BaCa4Te3Se2 (Cm)

BaCa4Te3Se2 was derived from BaCa4Te5 (C2/m) by replacing 40% of the Te by Se in an ordered pattern.

Our DFT code relaxed the cell in HSE06, with our DFT code's soft PAW datasets, plane waves to 420 eV, Gaussian smearing of 0.02 eV. That geometry also served for r2SCAN+SOC (our DFT code). A copy was also relaxed with r2SCAN (our DFT code).

Computing times, on virtual CPUs of a shared AMD EPYC server
Method | k-points | One run
HSE06 (our DFT code) | 6×6×6 | 1.7 min on 12 CPUs
r2SCAN (our DFT code) | 6×6×6 | 3.7 min on 2 CPUs
r2SCAN+SOC (our DFT code) | 6×6×6 | 3.9 min on 6 CPUs
One run is the wall time to compute the 10-atom cell from scratch, at fixed geometry with those k-points, plus any analysis of its bands, orbitals and charges, which differs between methods.

The crystal is monoclinic (Cm). Its primitive cell in POSCAR format:
BaCa4Te3Se2
1.0
0 -4.4695 0
-7.461 2.2348 -0.0103
-2.0373 2.2348 -9.6009
Ca Te Se Ba
4 3 2 1
Direct
0.8044 0.4104 0.1984
0.2087 0.6234 0.794
0.5994 0.7953 0.4034
0.3966 0.1878 0.6055
0.9996 0.4969 0.5023
0.2058 0.1012 0.3104
0.6094 0.3275 0.8913
0.7938 0.8992 0.6885
0.3918 0.6762 0.1075
0.9905 0.9823 0.9987

Ba has 3 Se at 3.21 to 3.23 and 3 Te at 3.36 to 3.41 Å.

At 0 K, PBEsol in our DFT code finds no imaginary vibration at the zone centre. Its HSE06 energy of mixing from BaCa4Te5 and BaCa4Se5 in the C2/m structure is +17 meV/atom.

Property | HSE06 | r2SCAN | r2SCAN+SOC
Band gap (eV) | 2.35 | 1.97 | 1.77
Formation energy (eV/atom) | −1.979 | −2.066 | n/a
Volume per atom (Å³) | 32.01 | 32.05 | n/a
Harmonic-mean hole mass (m_e) | n/a | 0.42 | n/a

In HSE06 the gap is indirect. AK13 in the program VASP disagrees on the band gap, giving 3.01 eV.